Relaxed structures: BaZn2

In BaZn2, one Ba atom in 8 was replaced by K, Ca or La. All runs used one cell of 24 atoms, in which the atoms and the lattice relaxed.

BaZn2 (Imma), relaxed in PBE (VASP):
{"group": "Imma", "cell": {"a": 4.529, "b": 7.766, "c": 9.807}, "sites": [["Ba", "4e", 0, 0.25, 0.0579], ["Zn", "8h", 0, 0.0797, 0.6895]]}

K substituting for Ba in BaZn2 (Imma), 1 in 8, relaxed in PBE (VASP):
{"group": "Cmm2", "cell": {"a": 9.029, "b": 15.578, "c": 9.864}, "sites": [["Ba", "2a", 0, 0, 0.8076], ["Ba", "4c", 0.25, 0.25, 0.3117], ["Ba", "4d", 0.2469, 0.5, 0.1852], ["Ba", "4e", 0, 0.2544, 0.6923], ["K", "2b", 0, 0.5, 0.8097], ["Zn", "4e", 0, 0.0848, 0.4367], ["Zn", "4e", 0, 0.1605, 0.0656], ["Zn", "4e", 0, 0.3312, 0.0615], ["Zn", "4e", 0, 0.4157, 0.4382], ["Zn", "8f", 0.2476, 0.1667, 0.9421], ["Zn", "8f", 0.2493, 0.0844, 0.5581]]}

Ca substituting for Ba in BaZn2 (Imma), 1 in 8, relaxed in PBE (VASP):
{"group": "Cmm2", "cell": {"a": 10.0, "b": 16.147, "c": 7.808}, "sites": [["Ba", "2b", 0, 0.5, 0.193], ["Ba", "4c", 0.25, 0.25, 0.6923], ["Ba", "4d", 0.2454, 0, 0.8121], ["Ba", "4e", 0, 0.2506, 0.3055], ["Ca", "2a", 0, 0, 0.2076], ["Zn", "4e", 0, 0.0862, 0.5791], ["Zn", "4e", 0, 0.1553, 0.9178], ["Zn", "4e", 0, 0.3347, 0.9113], ["Zn", "4e", 0, 0.4148, 0.5931], ["Zn", "8f", 0.2402, 0.0844, 0.4025], ["Zn", "8f", 0.2458, 0.1612, 0.0917]]}

La substituting for Ba in BaZn2 (Imma), 1 in 8, relaxed in PBE (VASP) (doubtful):
{"group": "Cmm2", "cell": {"a": 10.035, "b": 16.207, "c": 7.736}, "sites": [["Ba", "2b", 0, 0.5, 0.1917], ["Ba", "4c", 0.25, 0.25, 0.6913], ["Ba", "4d", 0.2457, 0, 0.8106], ["Ba", "4e", 0, 0.2536, 0.3081], ["La", "2a", 0, 0, 0.2111], ["Zn", "4e", 0, 0.0871, 0.5808], ["Zn", "4e", 0, 0.1548, 0.9153], ["Zn", "4e", 0, 0.334, 0.91], ["Zn", "4e", 0, 0.4146, 0.5936], ["Zn", "8f", 0.2431, 0.1622, 0.092], ["Zn", "8f", 0.2434, 0.0842, 0.4024]]}
